BiSbSe4 (Cmmm)

This crystal was derived from BiNbSe4 (Cmmm; itself made from VO2 by substitution) by replacing Nb by Sb.

We optimised the atoms and lattice with plane-wave PBEsol, keeping the symmetry. For comparison we relaxed it with the machine-learned potential MACE-MPA-0.

Computing times, on virtual CPUs of a shared Intel Xeon (Granite Rapids) server
Method | k-points | One run
PBEsol | 6×6×10 | 2.4 min on 1 CPU
MACE-MPA-0 | n/a | under 1 s on 1 CPU
One run is the wall time to compute the 6-atom cell from scratch, at fixed geometry with those k-points, plus any analysis of its bands, orbitals and charges, which differs between methods.

A machine-learned potential finds that this structure, once disturbed, distorts and gains at least 142 meV per atom. The density of states is a broadened average over interpolated bands, and can be 20% or more from the value at the Fermi level itself.

Method | Formation energy (eV/atom) | Volume per atom (Å³) | Density of states at E_F (states/eV per atom)
PBEsol | 0.039 | 29.75 | 0.75
MACE-MPA-0 | −0.021 | 30.87 | n/a

It has no band gap in PBEsol, and the states at the Fermi level are mainly Se p.

At 0 K, MACE-MPA-0 finds it unstable, with imaginary vibration at the zone centre (down to 48i cm⁻¹). In PBEsol it is unstable against its elements.

{"space_group": "Cmmm (No. 65)", "abc_angstrom": [9.077, 9.136, 4.306], "angles": [90, 90, 90], "sites": [["Se", "4g", 0.2975, 0, 0], ["Se", "4j", 0, 0.1859, 0.5], ["Sb", "2a", 0, 0, 0], ["Bi", "2c", 0, 0.5, 0.5]]}